Relaxed structures: PbSi3Ge4

Biaxial strain was applied to PbSi3Ge4 in the (0001) plane. Positive strain is tensile. Indices refer to the conventional cell of the ordered crystal (R3m). On the cubic axes of the simpler crystal in which Si and Pb aren't told apart, (0001) is of the type {111}. The atoms and the rest of the lattice relaxed, so that the only stress is the imposed one.

PbSi3Ge4 (R3m), relaxed in rev-vdW-DF2 (CP2K):
{"group": "R3m", "cell": {"a": 4.09, "c": 40.833}, "sites": [["Ge", "3a", 0, 0, 0.1805], ["Ge", "3a", 0, 0, 0.4354], ["Ge", "3a", 0, 0, 0.6901], ["Ge", "3a", 0, 0, 0.9455], ["Pb", "3a", 0, 0, 0.2488], ["Si", "3a", 0, 0, 0.0045], ["Si", "3a", 0, 0, 0.4952], ["Si", "3a", 0, 0, 0.7499]]}

PbSi3Ge4 (R3m), -0.75% biaxial strain in the (0001) plane, relaxed in r2SCAN (our DFT code):
{"group": "R3m", "cell": {"a": 4.008, "c": 40.28}, "sites": [["Ge", "3a", 0, 0, 0.0548], ["Ge", "3a", 0, 0, 0.31], ["Ge", "3a", 0, 0, 0.5643], ["Ge", "3a", 0, 0, 0.8191], ["Pb", "3a", 0, 0, 0.7514], ["Si", "3a", 0, 0, 0.2501], ["Si", "3a", 0, 0, 0.5045], ["Si", "3a", 0, 0, 0.9959]]}

PbSi3Ge4 (R3m), -0.75% biaxial strain in the (0001) plane, relaxed in PBEsol (our DFT code):
{"group": "R3m", "cell": {"a": 3.996, "c": 40.31}, "sites": [["Ge", "3a", 0, 0, 0.1808], ["Ge", "3a", 0, 0, 0.4357], ["Ge", "3a", 0, 0, 0.6901], ["Ge", "3a", 0, 0, 0.9454], ["Pb", "3a", 0, 0, 0.2483], ["Si", "3a", 0, 0, 0.0043], ["Si", "3a", 0, 0, 0.4954], ["Si", "3a", 0, 0, 0.75]]}

PbSi3Ge4 (R3m), -0.75% biaxial strain in the (0001) plane, relaxed in HSE06 (our DFT code):
{"group": "R3m", "cell": {"a": 4.016, "c": 40.134}, "sites": [["Ge", "3a", 0, 0, 0.1814], ["Ge", "3a", 0, 0, 0.4357], ["Ge", "3a", 0, 0, 0.6897], ["Ge", "3a", 0, 0, 0.9446], ["Pb", "3a", 0, 0, 0.2489], ["Si", "3a", 0, 0, 0.0039], ["Si", "3a", 0, 0, 0.4959], ["Si", "3a", 0, 0, 0.7499]]}

PbSi3Ge4 (R3m), -0.75% biaxial strain in the (0001) plane, relaxed in rev-vdW-DF2 (CP2K):
{"group": "R3m", "cell": {"a": 4.06, "c": 40.999}, "sites": [["Ge", "3a", 0, 0, 0.0542], ["Ge", "3a", 0, 0, 0.3097], ["Ge", "3a", 0, 0, 0.5645], ["Ge", "3a", 0, 0, 0.8195], ["Pb", "3a", 0, 0, 0.7514], ["Si", "3a", 0, 0, 0.2502], ["Si", "3a", 0, 0, 0.505], ["Si", "3a", 0, 0, 0.9955]]}

PbSi3Ge4 (R3m), -1.5% biaxial strain in the (0001) plane, relaxed in r2SCAN (our DFT code):
{"group": "R3m", "cell": {"a": 3.978, "c": 40.472}, "sites": [["Ge", "3a", 0, 0, 0.0545], ["Ge", "3a", 0, 0, 0.3098], ["Ge", "3a", 0, 0, 0.5642], ["Ge", "3a", 0, 0, 0.8191], ["Pb", "3a", 0, 0, 0.7517], ["Si", "3a", 0, 0, 0.2502], ["Si", "3a", 0, 0, 0.5047], ["Si", "3a", 0, 0, 0.9959]]}

PbSi3Ge4 (R3m), -1.5% biaxial strain in the (0001) plane, relaxed in PBEsol (our DFT code):
{"group": "R3m", "cell": {"a": 3.966, "c": 40.511}, "sites": [["Ge", "3a", 0, 0, 0.0543], ["Ge", "3a", 0, 0, 0.3097], ["Ge", "3a", 0, 0, 0.5642], ["Ge", "3a", 0, 0, 0.8192], ["Pb", "3a", 0, 0, 0.752], ["Si", "3a", 0, 0, 0.2502], ["Si", "3a", 0, 0, 0.5048], ["Si", "3a", 0, 0, 0.9957]]}

PbSi3Ge4 (R3m), -1.5% biaxial strain in the (0001) plane, relaxed in HSE06 (our DFT code):
{"group": "R3m", "cell": {"a": 3.986, "c": 40.285}, "sites": [["Ge", "3a", 0, 0, 0.0552], ["Ge", "3a", 0, 0, 0.3102], ["Ge", "3a", 0, 0, 0.5642], ["Ge", "3a", 0, 0, 0.8185], ["Pb", "3a", 0, 0, 0.7513], ["Si", "3a", 0, 0, 0.2502], ["Si", "3a", 0, 0, 0.5043], ["Si", "3a", 0, 0, 0.9962]]}

PbSi3Ge4 (R3m), -1.5% biaxial strain in the (0001) plane, relaxed in rev-vdW-DF2 (CP2K):
{"group": "R3m", "cell": {"a": 4.029, "c": 41.185}, "sites": [["Ge", "3a", 0, 0, 0.1804], ["Ge", "3a", 0, 0, 0.4356], ["Ge", "3a", 0, 0, 0.6905], ["Ge", "3a", 0, 0, 0.9461], ["Pb", "3a", 0, 0, 0.2484], ["Si", "3a", 0, 0, 0.0045], ["Si", "3a", 0, 0, 0.4948], ["Si", "3a", 0, 0, 0.7498]]}

PbSi3Ge4 (R3m), -2.25% biaxial strain in the (0001) plane, relaxed in r2SCAN (our DFT code):
{"group": "R3m", "cell": {"a": 3.948, "c": 40.615}, "sites": [["Ge", "3a", 0, 0, 0.0543], ["Ge", "3a", 0, 0, 0.3097], ["Ge", "3a", 0, 0, 0.5641], ["Ge", "3a", 0, 0, 0.819], ["Pb", "3a", 0, 0, 0.7519], ["Si", "3a", 0, 0, 0.2503], ["Si", "3a", 0, 0, 0.5048], ["Si", "3a", 0, 0, 0.9959]]}

PbSi3Ge4 (R3m), -2.25% biaxial strain in the (0001) plane, relaxed in PBEsol (our DFT code):
{"group": "R3m", "cell": {"a": 3.936, "c": 40.754}, "sites": [["Ge", "3a", 0, 0, 0.1807], ["Ge", "3a", 0, 0, 0.4359], ["Ge", "3a", 0, 0, 0.6906], ["Ge", "3a", 0, 0, 0.9462], ["Pb", "3a", 0, 0, 0.2476], ["Si", "3a", 0, 0, 0.0043], ["Si", "3a", 0, 0, 0.4949], ["Si", "3a", 0, 0, 0.7498]]}

PbSi3Ge4 (R3m), -2.25% biaxial strain in the (0001) plane, relaxed in HSE06 (our DFT code):
{"group": "R3m", "cell": {"a": 3.955, "c": 40.47}, "sites": [["Ge", "3a", 0, 0, 0.0548], ["Ge", "3a", 0, 0, 0.31], ["Ge", "3a", 0, 0, 0.564], ["Ge", "3a", 0, 0, 0.8186], ["Pb", "3a", 0, 0, 0.7516], ["Si", "3a", 0, 0, 0.2503], ["Si", "3a", 0, 0, 0.5045], ["Si", "3a", 0, 0, 0.9962]]}

PbSi3Ge4 (R3m), -2.25% biaxial strain in the (0001) plane, relaxed in rev-vdW-DF2 (CP2K):
{"group": "R3m", "cell": {"a": 3.998, "c": 41.429}, "sites": [["Ge", "3a", 0, 0, 0.1803], ["Ge", "3a", 0, 0, 0.4357], ["Ge", "3a", 0, 0, 0.6907], ["Ge", "3a", 0, 0, 0.9466], ["Pb", "3a", 0, 0, 0.248], ["Si", "3a", 0, 0, 0.0046], ["Si", "3a", 0, 0, 0.4945], ["Si", "3a", 0, 0, 0.7497]]}

PbSi3Ge4 (R3m), -2.25% biaxial strain in the (0001) plane, other dimensions held, relaxed in r2SCAN (our DFT code):
{"group": "R3m", "cell": {"a": 3.948, "c": 40.106}, "sites": [["Ge", "3a", 0, 0, 0.0545], ["Ge", "3a", 0, 0, 0.3098], ["Ge", "3a", 0, 0, 0.5642], ["Ge", "3a", 0, 0, 0.8191], ["Pb", "3a", 0, 0, 0.7519], ["Si", "3a", 0, 0, 0.2501], ["Si", "3a", 0, 0, 0.5046], ["Si", "3a", 0, 0, 0.9958]]}

PbSi3Ge4 (R3m), -2.25% biaxial strain in the (0001) plane, other dimensions held, relaxed in PBEsol (our DFT code):
{"group": "R3m", "cell": {"a": 3.936, "c": 40.152}, "sites": [["Ge", "3a", 0, 0, 0.1808], ["Ge", "3a", 0, 0, 0.4358], ["Ge", "3a", 0, 0, 0.6903], ["Ge", "3a", 0, 0, 0.9457], ["Pb", "3a", 0, 0, 0.2478], ["Si", "3a", 0, 0, 0.0043], ["Si", "3a", 0, 0, 0.4953], ["Si", "3a", 0, 0, 0.7499]]}

PbSi3Ge4 (R3m), -2.25% biaxial strain in the (0001) plane, other dimensions held, relaxed in HSE06 (our DFT code):
{"group": "R3m", "cell": {"a": 3.955, "c": 39.979}, "sites": [["Ge", "3a", 0, 0, 0.0551], ["Ge", "3a", 0, 0, 0.3101], ["Ge", "3a", 0, 0, 0.5641], ["Ge", "3a", 0, 0, 0.8186], ["Pb", "3a", 0, 0, 0.7515], ["Si", "3a", 0, 0, 0.2502], ["Si", "3a", 0, 0, 0.5043], ["Si", "3a", 0, 0, 0.9961]]}

PbSi3Ge4 (R3m), -2.25% biaxial strain in the (0001) plane, other dimensions held, relaxed in rev-vdW-DF2 (CP2K):
{"group": "R3m", "cell": {"a": 3.998, "c": 40.835}, "sites": [["Ge", "3a", 0, 0, 0.1805], ["Ge", "3a", 0, 0, 0.4356], ["Ge", "3a", 0, 0, 0.6904], ["Ge", "3a", 0, 0, 0.946], ["Pb", "3a", 0, 0, 0.2482], ["Si", "3a", 0, 0, 0.0045], ["Si", "3a", 0, 0, 0.4949], ["Si", "3a", 0, 0, 0.7498]]}
